TiCuInAl (P4mm)

This crystal was derived from MnCuInAl (P4mm; itself made from Al2MnCu by substitution) by replacing Mn by Ti.

Method
Structure relaxed by PBE in the program VASP. Relaxed separately: the machine-learned potential PET-OMat-S.

Computing times, on virtual CPUs of a shared server
Method | k-points | One run
PBE (VASP) | 12×12×5 | 66 s on 1 CPU
PET-OMat-S | n/a | under 1 s on 1 CPU
One run is the wall time to compute the 4-atom cell from scratch, at fixed geometry with those k-points, plus any analysis of its bands, orbitals and charges, which differs between methods.

The density of states is a broadened average over interpolated bands, and can be 20% or more from the value at the Fermi level itself. The Fermi velocity is from interpolated bands, which at times puts it 10 to 20% too low.

Structure
data_TiCuInAl
_symmetry_space_group_name_H-M 'P4mm'
_symmetry_Int_Tables_number 99
_cell_length_a 2.996
_cell_length_b 2.996
_cell_length_c 7.357
_cell_angle_alpha 90
_cell_angle_beta 90
_cell_angle_gamma 90
loop_
_atom_site_label
_atom_site_fract_x
_atom_site_fract_y
_atom_site_fract_z
Al1 0 0 0.7717
Ti1 0.5 0.5 0.5268
Cu1 0.5 0.5 0.9706
In1 0 0 0.2309

Stability
At 0 K, PET-OMat-S finds no imaginary vibration in a supercell of 64 atoms.

Properties
Property | PBE | PET-OMat-S
Formation energy (eV/atom) | −0.174 | −0.194
Volume per atom (Å³) | 16.51 | 16.39
Bulk modulus (GPa) | n/a | 101
Density of states at E_F (states/eV per atom) | 0.57 | n/a
Mean Fermi velocity (10⁵ m/s) | 3.3 | n/a

It has no band gap in PBE.